Relaxed structures: HgZn3O4

In HgZn3O4, one Hg atom in 4 was replaced by Al, Au or Bi. All runs used one cell of 32 atoms, in which the atoms and the lattice relaxed.

Al substituting for Hg in HgZn3O4 (Pmn21), 1 in 4, relaxed in r2SCAN:
32
Lattice="0 -5.7174 5.3668 0 5.7213 5.371 -6.5997 0.002 5.3689" pbc="T T T"
Zn 0 0.985 2.612
O 0 -0.905 3.064
O -1.443 1.996 3.43
Hg 0 -0.961 5.321
Zn -1.662 -3.819 5.372
Zn -3.293 -1.009 5.374
Zn -1.597 1.95 5.379
Al 0 4.8 5.398
O -3.251 0.932 5.741
O 0 -4.916 5.941
O -5.111 -1.779 5.946
O -1.488 3.941 5.949
O -1.837 -2.044 6.199
O 0 1.154 6.199
Hg -3.285 -4.772 8.04
Zn -4.973 -1.912 7.993
Hg -3.314 0.948 8.042
Zn -1.627 3.807 7.995
Zn -1.617 -1.896 8.145
Zn 0 0.973 8.143
Zn -4.983 3.824 8.147
O -5.109 -3.683 8.801
O -3.33 -1.205 8.789
O -5.156 1.998 8.799
O -1.491 2.036 8.803
O -3.27 4.515 8.791
O 0 -0.893 8.947
Zn -4.938 -3.817 10.741
Zn -3.307 -1.007 10.743
Zn -5.003 1.952 10.748
O -3.348 0.934 11.11
O -4.763 -2.042 11.568

Al substituting for Hg in HgZn3O4 (Pmn21), 1 in 4, relaxed in PBEsol:
32
Lattice="0 -5.7107 5.3598 0 5.7137 5.363 -6.5875 0.0015 5.3614" pbc="T T T"
Zn 0 0.982 2.609
O 0 -0.907 3.06
O -1.446 1.992 3.423
Hg 0 -0.961 5.308
Zn -1.656 -3.812 5.367
Zn -3.284 -1.004 5.368
Zn -1.595 1.944 5.372
Al 0 4.791 5.392
O -3.248 0.933 5.745
O 0 -4.902 5.936
O -5.093 -1.784 5.942
O -1.495 3.928 5.944
O -1.824 -2.035 6.186
O 0 1.142 6.185
Hg -3.282 -4.768 8.032
Zn -4.96 -1.911 7.981
Hg -3.306 0.945 8.033
Zn -1.627 3.801 7.983
Zn -1.613 -1.893 8.13
Zn 0 0.966 8.128
Zn -4.974 3.819 8.132
O -5.098 -3.68 8.787
O -3.323 -1.198 8.776
O -5.141 1.993 8.784
O -1.49 2.032 8.789
O -3.265 4.515 8.777
O 0 -0.895 8.926
Zn -4.931 -3.811 10.728
Zn -3.303 -1.002 10.729
Zn -4.993 1.945 10.734
O -3.339 0.935 11.106
O -4.763 -2.033 11.547

Au substituting for Hg in HgZn3O4 (Pmn21), 1 in 4, spin-polarized, relaxed in r2SCAN:
32
Lattice="-0.0713 -5.7907 5.4514 -0.0581 5.7545 5.4134 -6.685 -0.0254 5.5113" pbc="T T T"
Zn -0.036 1.008 2.672
O -1.537 2.001 3.513
Au -0.434 4.52 5.058
Zn -1.731 -3.889 5.522
Zn -3.468 -1.035 5.519
Hg -0.092 -0.987 5.509
Zn -1.735 1.912 5.478
O -3.377 0.901 5.901
O -0.079 -4.628 6.198
O -5.045 -1.966 6.213
O -0.074 1.169 6.214
O -1.945 -2.044 6.271
O -1.844 3.747 6.345
Hg -3.448 -4.858 8.201
Zn -1.741 -1.982 8.208
Zn -5.108 -1.911 8.183
Hg -3.412 0.927 8.185
Zn -4.978 3.772 8.2
Zn -1.689 3.837 8.294
O -6.696 -0.899 8.754
O -3.408 -1.211 8.945
O -5.201 -3.704 8.994
O -5.223 1.996 8.976
O -1.599 2.001 8.974
O -3.371 4.579 8.977
Zn -3.438 -1.051 10.921
Zn -5.132 1.936 10.935
Zn -5.145 -3.907 10.958
O -3.482 0.883 11.327
O -4.904 -2.075 11.699
Zn -6.764 1.045 13.689
O -6.64 -0.893 14.063

Au substituting for Hg in HgZn3O4 (Pmn21), 1 in 4, spin-polarized, relaxed in PBEsol:
32
Lattice="-0.0543 -5.7774 5.4574 -0.0602 5.7153 5.3915 -6.6752 -0.0276 5.4942" pbc="T T T"
Zn -0.031 0.983 2.655
O -1.524 1.984 3.49
Au -0.488 4.521 5.02
Zn -1.72 -3.891 5.523
Zn -3.448 -1.043 5.521
Hg -0.073 -0.994 5.504
Zn -1.723 1.903 5.457
O -3.364 0.897 5.891
O -0.072 -4.699 6.172
O -5.019 -1.96 6.203
O -0.07 1.152 6.196
O -1.912 -2.051 6.269
O -1.846 3.734 6.329
Hg -3.432 -4.845 8.195
Zn -1.728 -1.979 8.205
Zn -5.089 -1.92 8.152
Hg -3.395 0.905 8.167
Zn -4.968 3.752 8.186
Zn -1.682 3.809 8.276
O -6.671 -0.91 8.747
O -3.401 -1.219 8.931
O -5.212 1.968 8.937
O -5.178 -3.703 8.993
O -1.59 1.976 8.957
O -3.358 4.554 8.955
Zn -5.122 -3.925 10.949
Zn -3.431 -1.069 10.903
Zn -5.119 1.923 10.901
O -3.477 0.861 11.311
O -4.895 -2.099 11.69
Zn -6.745 1.029 13.648
O -6.608 -0.898 14.05

Bi substituting for Hg in HgZn3O4 (Pmn21), 1 in 4, relaxed in r2SCAN:
32
Lattice="0 -5.7977 5.439 0 5.8037 5.4454 -6.7129 0.003 5.4422" pbc="T T T"
O 0 -0.933 2.616
Zn 0 1.067 2.795
O -1.523 2.048 3.504
Zn -3.311 -1.031 5.444
Hg 0 -0.887 5.384
Zn -1.69 -3.813 5.46
Zn -1.726 1.903 5.459
Bi 0 4.831 5.689
O -3.391 0.902 5.858
O 0 -4.582 6.211
O -4.834 -2.053 6.219
O -1.816 -2.018 6.211
O 0 1.279 6.203
O -1.879 3.748 6.222
Hg -3.353 -4.845 8.164
Zn -4.989 -1.981 8.232
Zn -1.642 -1.927 8.171
Hg -3.36 0.955 8.167
Zn 0 1.024 8.162
Zn -1.723 3.82 8.235
Zn -5.071 3.874 8.174
O 0 -0.898 8.585
O -5.201 -3.78 8.945
O -3.336 -1.201 8.923
O -1.512 2.021 8.949
O -5.19 2.051 8.946
O -3.377 4.6 8.926
Zn -5.023 -3.81 10.903
Zn -3.402 -1.028 10.886
Zn -4.986 1.906 10.901
O -3.322 0.905 11.3
O -4.897 -2.015 11.653

Bi substituting for Hg in HgZn3O4 (Pmn21), 1 in 4, relaxed in PBEsol:
32
Lattice="0 -5.7952 5.4155 0 5.797 5.4175 -6.7035 0.0009 5.4165" pbc="T T T"
O 0 -0.934 2.696
Zn 0 1.063 2.782
O -1.52 2.054 3.482
Hg 0 -0.894 5.302
Zn -1.689 -3.812 5.437
Zn -3.307 -1.026 5.422
Zn -1.722 1.896 5.434
Bi 0 4.824 5.625
O -3.386 0.904 5.834
O 0 -4.586 6.178
O -4.826 -2.056 6.188
O -1.793 -2.005 6.169
O 0 1.235 6.161
O -1.878 3.74 6.189
Hg -3.34 -4.844 8.134
Zn -1.642 -1.925 8.127
Hg -3.363 0.952 8.135
Zn 0 1.017 8.118
Zn -5.062 3.871 8.128
Zn -4.98 -1.983 8.196
Zn -1.723 3.813 8.197
O 0 -0.902 8.605
O -5.192 -3.786 8.897
O -3.327 -1.198 8.877
O -1.511 2.01 8.898
O -5.184 2.055 8.899
O -3.376 4.598 8.878
Zn -3.397 -1.025 10.838
Zn -5.015 -3.811 10.853
Zn -4.982 1.896 10.85
O -3.318 0.905 11.251
O -4.91 -2.004 11.585
